Relaxed structures: Sc3FeIn3Ge2

One point defect at a time was put into Sc3FeIn3Ge2: In-on-Sc antisite; Sc-on-Ge antisite. The perfect cell has 27 atoms. Its lattice was held, and the atoms relaxed.

Sc3FeIn3Ge2 (P31m), relaxed in r2SCAN:
{"group": "P31m", "cell": {"a": 7.061, "c": 4.042}, "sites": [["Fe", "1a", 0, 0, 0.0002], ["Ge", "2b", "1/3", "2/3", 0.4999], ["In", "3c", 0, 0.7557, 0.5002], ["Sc", "3c", 0, 0.3954, 0.9998]]}

Sc3FeIn3Ge2 (P31m), relaxed in PBEsol:
{"group": "P31m", "cell": {"a": 7.026, "c": 3.977}, "sites": [["Fe", "1a", 0, 0, 0.0003], ["Ge", "2b", "1/3", "2/3", 0.4998], ["In", "3c", 0, 0.7549, 0.5002], ["Sc", "3c", 0, 0.3982, 0.9998]]}

A neutral In-on-Sc antisite in Sc3FeIn3Ge2 (P31m), 27-atom cell, relaxed in r2SCAN:
27
Lattice="-7.0611 0 -4.0421 3.5306 6.1151 -4.0421 3.5306 -6.1151 -4.0421" pbc="T T T"
In 0.858 -1.514 -10.062
In -1.702 0 -10.106
In 0.858 1.514 -10.062
Sc -1.401 -2.445 -8.073
Fe 0.02 0 -8.093
Sc -1.401 2.445 -8.073
Sc 2.781 0 -8.048
Ge -3.523 -2.056 -6.115
Ge 3.535 -2.024 -6.077
In 0.862 -1.49 -6.058
In -1.721 0 -6.074
In 0.862 1.49 -6.058
Ge 3.535 2.024 -6.077
Ge -3.523 2.056 -6.115
Ge 0.022 -4.047 -5.996
Ge 0.022 4.047 -5.996
Sc 2.155 -3.701 -4.052
Sc 2.801 0 -4.081
Sc 2.155 3.701 -4.052
Sc -1.445 -2.387 -4.046
Fe -7.007 0 -4.036
In -4.338 0 -4.043
Fe 0.005 0 -4.038
Sc -1.445 2.387 -4.046
In 0.846 -1.517 -2.068
In 0.846 1.517 -2.068
In -1.716 0 -2.008

A neutral In-on-Sc antisite in Sc3FeIn3Ge2 (P31m), 27-atom cell, relaxed in PBEsol:
27
Lattice="-7.0256 0 -3.9766 3.5128 6.0843 -3.9766 3.5128 -6.0843 -3.9766" pbc="T T T"
In -1.7 0 -9.953
In 0.858 -1.516 -9.896
In 0.858 1.516 -9.896
Fe 0.017 0 -7.968
Sc -1.403 -2.448 -7.945
Sc 2.777 0 -7.915
Sc -1.403 2.448 -7.945
Ge -3.507 -2.043 -6.02
Ge 3.514 -2.014 -5.982
In 0.858 -1.486 -5.961
In -1.716 0 -5.982
In 0.858 1.486 -5.961
Ge -3.507 2.043 -6.02
Ge 3.514 2.014 -5.982
Ge 0.019 -4.026 -5.89
Ge 0.019 4.026 -5.89
Sc 2.136 -3.663 -3.987
Sc -1.45 -2.385 -3.976
Fe -6.952 0 -3.968
In -4.286 0 -3.976
Fe 0.001 0 -3.969
Sc 2.806 0 -4.019
Sc -1.45 2.385 -3.976
Sc 2.136 3.663 -3.987
In 0.845 -1.516 -2.037
In -1.712 0 -1.96
In 0.845 1.516 -2.037

A neutral Sc-on-Ge antisite in Sc3FeIn3Ge2 (P31m), 27-atom cell, relaxed in r2SCAN:
{"group": "R3", "cell": {"a": 12.23, "c": 12.126}, "sites": [["Fe", "9b", 0.013, 0.6734, 0.3314], ["Ge", "3a", 0, 0, 0.4688], ["Ge", "3a", 0, 0, 0.8334], ["Ge", "9b", 0.0025, 0.3296, 0.8353], ["In", "9b", 0.1607, 0.7422, 0.505], ["In", "9b", 0.1614, 0.7474, 0.8292], ["In", "9b", 0.1652, 0.7487, 0.1586], ["Sc", "3a", 0, 0, 0.2029], ["Sc", "9b", 0.0639, 0.1971, 0.002], ["Sc", "9b", 0.0677, 0.1955, 0.664], ["Sc", "9b", 0.0795, 0.2312, 0.3393]]}

A neutral Sc-on-Ge antisite in Sc3FeIn3Ge2 (P31m), 27-atom cell, relaxed in PBEsol:
{"group": "R3", "cell": {"a": 12.169, "c": 11.93}, "sites": [["Fe", "9b", 0.0128, 0.674, 0.9979], ["Ge", "3a", 0, 0, 0.1387], ["Ge", "3a", 0, 0, 0.5025], ["Ge", "9b", 0.0025, 0.3296, 0.5017], ["In", "9b", 0.1615, 0.7477, 0.4959], ["In", "9b", 0.1616, 0.7434, 0.1718], ["In", "9b", 0.166, 0.7493, 0.8255], ["Sc", "3a", 0, 0, 0.8662], ["Sc", "9b", 0.0634, 0.1985, 0.6684], ["Sc", "9b", 0.0651, 0.1938, 0.3308], ["Sc", "9b", 0.0772, 0.228, 0.0056]]}
